Relaxed structures: GeSc4Te7

One point defect at a time was put into GeSc4Te7: Te vacancy (site 3 of 4); Sc vacancy (site 1 of 2); Sc vacancy (site 2 of 2). The perfect cell has 36 atoms. Its lattice was held, and the atoms relaxed.

GeSc4Te7 (P-3m1), relaxed in PBE (Quantum ESPRESSO):
{"group": "P-3m1", "cell": {"a": 4.162, "c": 24.641}, "sites": [["Ge", "1a", 0, 0, 0], ["Sc", "2d", "1/3", "2/3", 0.5774], ["Sc", "2d", "1/3", "2/3", 0.85], ["Te", "1b", 0, 0, 0.5], ["Te", "2c", 0, 0, 0.2119], ["Te", "2d", "1/3", "2/3", 0.0718], ["Te", "2d", "1/3", "2/3", 0.3605]]}

A neutral Te vacancy (site 3 of 4) in GeSc4Te7 (P-3m1), 36-atom cell, spin-polarized, relaxed in PBE (Quantum ESPRESSO):
{"group": "P31m", "cell": {"a": 7.21, "c": 24.641}, "sites": [["Ge", "1a", 0, 0, 0.0075], ["Ge", "2b", "1/3", "2/3", 0.9976], ["Sc", "3c", 0, 0.3334, 0.577], ["Sc", "3c", 0, 0.3648, 0.8547], ["Sc", "3c", 0, 0.6667, 0.4229], ["Sc", "3c", 0, 0.6685, 0.1506], ["Te", "1a", 0, 0, 0.2127], ["Te", "1a", 0, 0, 0.5001], ["Te", "2b", "1/3", "2/3", 0.212], ["Te", "2b", "1/3", "2/3", 0.5001], ["Te", "2b", "1/3", "2/3", 0.7862], ["Te", "3c", 0, 0.3334, 0.3606], ["Te", "3c", 0, 0.3395, 0.0712], ["Te", "3c", 0, 0.6667, 0.6395], ["Te", "3c", 0, 0.6848, 0.9262]]}

A neutral Sc vacancy (site 1 of 2) in GeSc4Te7 (P-3m1), 36-atom cell, relaxed in PBE (Quantum ESPRESSO):
{"group": "P31m", "cell": {"a": 7.21, "c": 24.641}, "sites": [["Ge", "3c", 0, 0.6539, 0.9953], ["Sc", "1a", 0, 0, 0.5786], ["Sc", "2b", "1/3", "2/3", 0.5783], ["Sc", "2b", "1/3", "2/3", 0.8501], ["Sc", "3c", 0, 0.3284, 0.149], ["Sc", "3c", 0, 0.3333, 0.4234], ["Te", "1a", 0, 0, 0.0747], ["Te", "1a", 0, 0, 0.361], ["Te", "2b", "1/3", "2/3", 0.0722], ["Te", "2b", "1/3", "2/3", 0.361], ["Te", "3c", 0, 0.3338, 0.6407], ["Te", "3c", 0, 0.3378, 0.9273], ["Te", "3c", 0, 0.6632, 0.2124], ["Te", "3c", 0, 0.6669, 0.5009], ["Te", "3c", 0, 0.6849, 0.7902]]}

A neutral Sc vacancy (site 2 of 2) in GeSc4Te7 (P-3m1), 36-atom cell, spin-polarized, relaxed in PBE (Quantum ESPRESSO):
{"group": "P31m", "cell": {"a": 7.21, "c": 24.641}, "sites": [["Ge", "3c", 0, 0.3333, 0.9954], ["Sc", "1a", 0, 0, 0.1445], ["Sc", "2b", "1/3", "2/3", 0.1447], ["Sc", "2b", "1/3", "2/3", 0.4417], ["Sc", "3c", 0, 0.6629, 0.5844], ["Sc", "3c", 0, 0.6666, 0.8461], ["Te", "1a", 0, 0, 0.6454], ["Te", "1a", 0, 0, 0.9242], ["Te", "2b", "1/3", "2/3", 0.6473], ["Te", "2b", "1/3", "2/3", 0.9242], ["Te", "3c", 0, 0.3301, 0.5084], ["Te", "3c", 0, 0.3329, 0.2063], ["Te", "3c", 0, 0.3332, 0.7845], ["Te", "3c", 0, 0.5427, 0.3577], ["Te", "3c", 0, 0.6663, 0.0669]]}
